Relaxed structures: BaSrTi2O6

Biaxial strain was applied to BaSrTi2O6 in the (111) plane. Positive strain is tensile. The atoms and the rest of the lattice relaxed, so that the only stress is the imposed one.

BaSrTi2O6 (Fm-3m), -1.5% biaxial strain in the (111) plane, relaxed in PBEsol (GPAW):
{"group": "R-3m", "cell": {"a": 5.492, "c": 13.785}, "sites": [["Ba", "3a", 0, 0, 0], ["O", "9d", 0, 0.5, 0.5], ["O", "9e", 0, 0.5, 0], ["Sr", "3b", 0, 0, 0.5], ["Ti", "6c", 0, 0, 0.25]]}

BaSrTi2O6 (Fm-3m), -0.75% biaxial strain in the (111) plane, relaxed in PBEsol (GPAW):
{"group": "R-3m", "cell": {"a": 5.534, "c": 13.72}, "sites": [["Ba", "3a", 0, 0, 0], ["O", "9d", 0, 0.5, 0.5], ["O", "9e", 0, 0.5, 0], ["Sr", "3b", 0, 0, 0.5], ["Ti", "6c", 0, 0, 0.25]]}

BaSrTi2O6 (Fm-3m), +0.75% biaxial strain in the (111) plane, relaxed in PBEsol (GPAW):
{"group": "R-3m", "cell": {"a": 5.617, "c": 13.597}, "sites": [["Ba", "3a", 0, 0, 0], ["O", "9d", 0, 0.5, 0.5], ["O", "9e", 0, 0.5, 0], ["Sr", "3b", 0, 0, 0.5], ["Ti", "6c", 0, 0, 0.25]]}

BaSrTi2O6 (Fm-3m), +1.5% biaxial strain in the (111) plane, relaxed in PBEsol (GPAW):
{"group": "R-3m", "cell": {"a": 5.659, "c": 13.539}, "sites": [["Ba", "3a", 0, 0, 0], ["O", "9d", 0, 0.5, 0.5], ["O", "9e", 0, 0.5, 0], ["Sr", "3b", 0, 0, 0.5], ["Ti", "6c", 0, 0, 0.25]]}

BaSrTi2O6 (Fm-3m), +1.5% biaxial strain in the (111) plane, other dimensions held, relaxed in PBEsol (GPAW):
{"group": "R-3m", "cell": {"a": 5.659, "c": 13.657}, "sites": [["Ba", "3a", 0, 0, 0], ["O", "9d", 0, 0.5, 0.5], ["O", "9e", 0, 0.5, 0], ["Sr", "3b", 0, 0, 0.5], ["Ti", "6c", 0, 0, 0.25]]}
